Relaxed structures: Mg2Zn4Se3Te3

One point defect at a time was put into Mg2Zn4Se3Te3: Mg vacancy (next to 3 Se and 1 Te); Se vacancy (site 2 of 3); Mg interstitial. The perfect cell has 36 atoms. Its lattice was held, and the atoms relaxed.

A neutral Mg vacancy (next to 3 Se and 1 Te) in Mg2Zn4Se3Te3 (P3m1), 36-atom cell, spin-polarized, relaxed in PBEsol (VASP):
{"group": "P31m", "cell": {"a": 7.276, "c": 20.865}, "sites": [["Mg", "2b", "1/3", "2/3", 0.0074], ["Mg", "3c", 0, 0.3315, 0.1547], ["Se", "3c", 0, 0.3135, 0.0357], ["Se", "3c", 0, 0.3321, 0.7045], ["Se", "3c", 0, 0.3339, 0.3798], ["Te", "1a", 0, 0, 0.22], ["Te", "1a", 0, 0, 0.5432], ["Te", "1a", 0, 0, 0.8793], ["Te", "2b", "1/3", "2/3", 0.2186], ["Te", "2b", "1/3", "2/3", 0.5441], ["Te", "2b", "1/3", "2/3", 0.868], ["Zn", "1a", 0, 0, 0.345], ["Zn", "1a", 0, 0, 0.6707], ["Zn", "2b", "1/3", "2/3", 0.3443], ["Zn", "2b", "1/3", "2/3", 0.672], ["Zn", "3c", 0, 0.3199, 0.8229], ["Zn", "3c", 0, 0.3341, 0.4967]]}

A neutral Se vacancy (site 2 of 3) in Mg2Zn4Se3Te3 (P3m1), 36-atom cell, relaxed in PBEsol (VASP):
35
Lattice="6.3013 -3.6381 0 -6.3013 -3.6381 0 0 0 -20.8648" pbc="T T T"
Mg 0.032 -4.874 -20.797
Te 4.107 -4.792 -18.086
Te 1.998 -1.168 -18.086
Te -0.116 -4.789 -18.009
Zn 2.009 -6.015 -17.115
Zn 4.071 -2.383 -17.056
Zn -0.106 -2.341 -17.056
Se 1.951 -5.982 -14.668
Se 4.024 -2.361 -14.603
Se -0.148 -2.311 -14.603
Zn -0.156 -4.765 -13.967
Zn 4.012 -4.794 -13.844
Zn -4.349 -4.722 -13.844
Te -0.192 -4.745 -11.354
Te 3.881 -4.827 -11.179
Te -4.386 -4.593 -11.179
Zn 3.999 -2.352 -10.46
Zn -0.168 -2.294 -10.46
Zn 1.729 -5.854 -9.885
Se -1.994 -6.067 -7.996
Se 0.052 -2.523 -7.996
Zn 0.595 -5.199 -7.783
Zn 2.167 -1.962 -7.02
Zn -1.422 -0.903 -7.02
Te 0.152 -4.944 -4.96
Te -4.052 -4.932 -4.535
Te -1.959 -1.308 -4.535
Mg -1.826 -6.085 -3.46
Mg 2.087 -6.061 -3.464
Mg 0.152 -2.659 -3.46
Se -2.035 -6.075 -0.888
Se 0.038 -2.484 -0.888
Se -4.184 -2.44 -0.89
Mg -2.062 -1.234 -0.033
Mg 2.134 -1.242 -0.033

A neutral Mg interstitial in Mg2Zn4Se3Te3 (P3m1), 36-atom cell, relaxed in PBEsol (VASP):
37
Lattice="6.3013 -3.6381 0 -6.3013 -3.6381 0 0 0 -20.8648" pbc="T T T"
Te -0.111 -4.787 -18.21
Te 4.224 -4.763 -18.207
Te 2.036 -1.276 -18.207
Zn -0.048 -2.388 -17.167
Zn 4.145 -2.402 -17.167
Mg 2.042 -6.03 -17.109
Zn -2.107 -3.634 -15.908
Se 4.157 -2.505 -14.673
Se 0.048 -2.348 -14.673
Se 1.948 -5.976 -14.545
Zn -4.181 -4.796 -13.935
Zn -0.118 -4.783 -13.894
Zn -2.138 -1.257 -13.935
Te -0.085 -4.802 -11.281
Te 4.145 -4.819 -11.31
Te 2.045 -1.18 -11.31
Zn 2.037 -6.027 -10.396
Zn -0.062 -2.378 -10.364
Zn 4.129 -2.395 -10.364
Se 2.036 -6.026 -7.957
Se -0.06 -2.385 -7.932
Se 4.135 -2.393 -7.932
Zn -4.263 -4.807 -7.254
Zn -0.059 -4.817 -7.262
Zn 4.132 -4.818 -7.254
Te -4.263 -4.803 -4.639
Te -0.049 -4.823 -4.645
Te 4.128 -4.821 -4.639
Mg -2.16 -6.025 -3.493
Mg -0.063 -2.393 -3.493
Mg 2.04 -6.029 -3.443
Se -2.16 -6.022 -0.945
Se 2.049 -6.034 -0.89
Se -0.066 -2.395 -0.945
Mg -0.065 -4.813 -0.123
Mg 4.157 -4.798 -0.116
Mg 2.033 -1.201 -0.116
